LaFe2Ge (P63/mmc)

This crystal was modelled from LaFe2Si (P63/mmc) by replacing Si by Ge.

How was it computed?
The geometry is from r2SCAN (our DFT code, 500 eV cutoff) under symmetry constraints. Values from PBEsol (our DFT code) and the machine-learned potential PET-OMat-S follow a separate relaxation.

Computing times, on virtual CPUs of a shared AMD EPYC server
Method | k-points | One run
r2SCAN (our DFT code) | 10×10×4 | 1.7 min on 1 CPU
PBEsol (our DFT code) | 10×10×4 | 58 s on 1 CPU
r2SCAN+SOC (VASP) | 10×10×4 | not given
LAK (VASP) | 10×10×4 | not given
HSE06 (our DFT code) | 8×8×3 | 50 s on 8 CPUs
PET-OMat-S | n/a | under 1 s on 1 CPU
PBEsol+DMFT (w2dynamics) | 12×12×4 | not given
One run is the wall time to compute the 8-atom cell from scratch, at fixed geometry with those k-points, plus any analysis of its bands, orbitals and charges, which differs between methods. DMFT's k-points and times are for primitive cells, which can have fewer atoms, and one run covers its bands and all the iterations of its loop.

r2SCAN tends to overstate a metal's moments. The density of states is a broadened average over interpolated bands, and can be 20% or more from the value at the Fermi level itself. Bulk LaFe2Ge was computed with parallel spins. At its relaxed geometry under PBEsol, one antiparallel start ends within 15 meV per magnetic atom, so the true order is left open. That test may not hold for r2SCAN, which finds much larger moments.

What does the calculation predict?
Property | Method and value
Formation energy (eV/atom) | r2SCAN gives −0.158, PBEsol gives −0.275, PET-OMat-S gives −0.259
Spin moment per atom (μB) | r2SCAN gives 1.10, PBEsol gives 0.61
Volume per atom (Å³) | r2SCAN gives 19.75, PBEsol gives 18.39, PET-OMat-S gives 19.34
Bulk modulus (GPa) | r2SCAN gives 81, PBEsol gives 104, PET-OMat-S gives 91
Density of states at E_F (states/eV per atom) | r2SCAN gives 0.74, PBEsol gives 0.64

It has no band gap in r2SCAN. Local-orbital WC in the program SIESTA disagrees on the density of states at E_F, giving 1.01 states/eV per atom. Dynamical mean-field theory (PBEsol+DMFT in w2dynamics; U = 6.6 eV and J = 0.82 eV on Fe d; no 4f states) describes the paramagnet at 600 K. Such results depend on U and J. The paramagnet is a metal whose quasiparticles are damped, so its mass enhancement is rough. It has a mass enhancement of 3.3 and unscreened d moments of up to 1.4 μB.

What is known of its stability?
At 0 K, PBEsol finds no imaginary vibration at the zone centre.

Where are the atoms?
data_LaFe2Ge
_symmetry_space_group_name_H-M 'P63/mmc'
_symmetry_Int_Tables_number 194
_cell_length_a 4.25
_cell_length_b 4.25
_cell_length_c 10.096
_cell_angle_alpha 90
_cell_angle_beta 90
_cell_angle_gamma 120
loop_
_atom_site_label
_atom_site_fract_x
_atom_site_fract_y
_atom_site_fract_z
Ge1 0 0 0
Fe1 0.6667 0.3333 0.0272
La1 0.3333 0.6667 0.25